Relaxed structures: SrCaGaSi

In SrCaGaSi, one Ca atom in 7 was replaced by Sc or Ta. All runs used one cell of 28 atoms, in which the atoms and the lattice relaxed.

Sc substituting for Ca in SrCaGaSi (Amm2), 1 in 7, relaxed in r2SCAN:
28
Lattice="-4.1331 6.8007 -5.7368 -4.1331 6.8007 5.7368 4.1347 9.0685 0" pbc="T T T"
Sr -0.032 15.865 -5.707
Ca -2.048 4.52 -3.192
Ca -2.084 9.082 -3.192
Ca -2.093 13.591 -3.192
Ca -2.082 18.136 -3.192
Ga -4.175 11.416 -2.452
Ga -4.173 15.78 -2.452
Ga 0.002 6.809 -2.416
Ga 0.001 11.335 -2.438
Ga 0 15.861 -2.416
Si -2.066 11.349 -0.966
Si 2.068 11.321 -0.966
Si -6.195 11.412 -0.961
Si -2.069 15.872 -0.966
Si -2.066 6.801 -0.945
Sr -0.019 4.53 -0.005
Sr -4.113 9.071 -0.005
Sr -0.032 9.051 0.006
Sr -4.099 13.605 0.03
Sr 0.034 13.619 0.006
Sr -4.132 18.136 -0.036
Ca -2.049 11.334 2.544
Ca -2.037 15.88 2.544
Sc -2.066 6.801 2.825
Ga -4.09 8.986 3.285
Ga 0.042 13.691 3.285
Si -2.07 8.991 4.776
Si -2.062 13.599 4.771

Sc substituting for Ca in SrCaGaSi (Amm2), 1 in 7, relaxed in PBEsol (doubtful: it relaxed to a cell whose proportions differ from the given one's by over 8%):
28
Lattice="-4.0994 6.7019 -5.6815 -4.0994 6.7019 5.6815 4.1009 8.9368 0" pbc="T T T"
Sr -0.027 15.636 -5.643
Ca -2.032 4.457 -3.17
Ca -2.067 8.947 -3.17
Ca -2.066 13.395 -3.182
Ca -2.063 17.876 -3.172
Ga -4.093 6.695 -2.387
Ga -0.006 6.71 -2.387
Ga 0.001 11.17 -2.42
Ga -4.139 11.266 -2.435
Ga -4.137 15.535 -2.435
Si -2.049 6.702 -0.895
Si -2.053 11.185 -0.949
Si 2.055 11.156 -0.949
Si -6.146 11.251 -0.944
Si -2.057 15.641 -0.947
Sr -0.013 4.459 0
Sr -4.086 8.945 0
Sr -0.028 8.925 0.012
Sr -4.07 13.406 0.039
Sr 0.031 13.416 0.012
Sr -4.098 17.872 -0.033
Ca -2.034 11.167 2.51
Ca -2.032 15.648 2.5
Sc -2.049 6.702 2.756
Ga -4.06 8.84 3.247
Ga 0.039 13.508 3.247
Si -2.053 8.855 4.738
Si -2.04 13.402 4.735

Sc substituting for Ca in SrCaGaSi (Amm2), 1 in 7, relaxed in HSE06:
28
Lattice="-4.14 6.8132 -5.7486 -4.14 6.8132 5.7486 4.1423 9.0856 0" pbc="T T T"
Ca -2.05 4.529 -3.209
Ca -2.089 9.098 -3.209
Ca -2.097 13.614 -3.211
Ca -2.086 18.168 -3.213
Ga -4.182 11.441 -2.453
Ga -4.18 15.802 -2.454
Ga -0.001 6.825 -2.409
Ga 0.002 11.356 -2.437
Ga 0.004 15.888 -2.409
Si 2.074 11.342 -0.961
Si -6.205 11.44 -0.958
Si -2.07 11.371 -0.961
Si -2.073 15.902 -0.961
Si -2.07 6.813 -0.924
Sr -0.018 4.535 -0.009
Sr -4.121 9.092 -0.009
Sr -0.032 9.071 0.004
Sr 4.11 9.081 0.025
Sr -4.106 13.631 0.025
Sr 0.035 13.641 0.004
Sr -4.138 18.169 -0.042
Ca -2.051 11.357 2.535
Ca -2.04 15.911 2.538
Sc -2.07 6.813 2.821
Ga -4.097 8.999 3.296
Ga 0.043 13.724 3.295
Si -2.074 9 4.791
Si -2.064 13.624 4.788

Ta substituting for Ca in SrCaGaSi (Amm2), 1 in 7, relaxed in r2SCAN:
28
Lattice="-4.1174 6.7092 -5.7713 -4.1174 6.7092 5.7713 4.126 8.9509 0" pbc="T T T"
Sr -0.085 15.657 -5.686
Ca -2.015 4.432 -3.201
Ca -2.099 8.989 -3.201
Ca -2.092 13.412 -3.196
Ca -2.089 17.908 -3.179
Ga 0.021 6.727 -2.465
Ga 0.006 11.186 -2.476
Ga -4.215 11.366 -2.502
Ga -0.008 15.645 -2.465
Si -2.057 6.71 -1.052
Si -2.047 11.209 -1.006
Si 2.059 11.163 -1.006
Si -6.165 11.335 -0.986
Si -2.057 15.664 -0.988
Sr -0.048 4.484 -0.016
Sr -4.066 8.936 -0.016
Sr -0.07 8.907 0.004
Sr 0.083 13.464 0.004
Sr -4.111 17.895 -0.05
Sr -4.021 13.423 0.085
Ca -2.016 11.173 2.592
Ca -2.013 15.669 2.575
Ta -2.057 6.71 3.092
Ga -4.016 8.763 3.269
Ga -0.094 8.775 3.284
Ga 0.106 13.597 3.284
Si -2.067 8.795 4.786
Si -2.048 13.417 4.784

Ta substituting for Ca in SrCaGaSi (Amm2), 1 in 7, relaxed in PBEsol (doubtful: it relaxed to a cell whose proportions differ from the given one's by over 8%):
28
Lattice="-4.084 6.6033 -5.7057 -4.084 6.6033 5.7057 4.0921 8.8093 0" pbc="T T T"
Sr -0.064 15.412 -5.618
Ca -1.999 4.372 -3.181
Ca -2.081 8.837 -3.181
Ca -2.062 13.197 -3.194
Ca -2.072 17.632 -3.16
Ga -4.175 11.203 -2.478
Ga 0.013 6.622 -2.413
Ga 0.006 11.009 -2.443
Ga -0.002 15.396 -2.413
Si -2.04 6.604 -0.967
Si -2.04 11.033 -0.983
Si 2.051 10.985 -0.983
Si -6.116 11.158 -0.965
Si -2.052 15.409 -0.968
Sr -0.032 4.4 -0.005
Sr -4.048 8.809 -0.005
Sr -0.063 8.777 0.02
Sr 0.074 13.241 0.02
Sr -4.078 17.612 -0.042
Sr -4.008 13.209 0.088
Ca -2.001 10.989 2.546
Ca -2.01 15.424 2.511
Ta -2.04 6.604 2.971
Ga -3.989 8.609 3.228
Ga -0.088 8.608 3.238
Ga 0.1 13.41 3.238
Si -2.048 8.654 4.741
Si -2.02 13.212 4.738

Ta substituting for Ca in SrCaGaSi (Amm2), 1 in 7, relaxed in HSE06:
28
Lattice="-4.1252 6.7145 -5.7879 -4.1252 6.7145 5.7879 4.1365 8.9596 0" pbc="T T T"
Sr -0.089 15.674 -5.702
Ca -2.015 4.439 -3.218
Ca -2.106 8.993 -3.218
Ca -2.089 13.427 -3.219
Ca -2.094 17.92 -3.191
Ga 0.018 6.737 -2.463
Ga 0.008 11.196 -2.482
Ga -4.222 11.393 -2.508
Ga -0.001 15.655 -2.463
Si -2.06 6.716 -1.03
Si -2.05 11.218 -1.012
Si 2.066 11.174 -1.012
Si -6.175 11.355 -0.986
Si -2.06 15.677 -0.979
Sr -4.117 17.91 -0.058
Sr -0.049 4.486 -0.023
Sr -4.072 8.946 -0.023
Sr -0.071 8.918 0.001
Sr 0.088 13.474 0.001
Sr -4.02 13.433 0.086
Ca -2.015 11.186 2.597
Ca -2.02 15.679 2.569
Ta -2.06 6.716 3.101
Ga -4.024 8.754 3.28
Ga -0.093 8.774 3.299
Ga 0.109 13.617 3.299
Si -2.07 8.792 4.802
Si -2.049 13.429 4.808
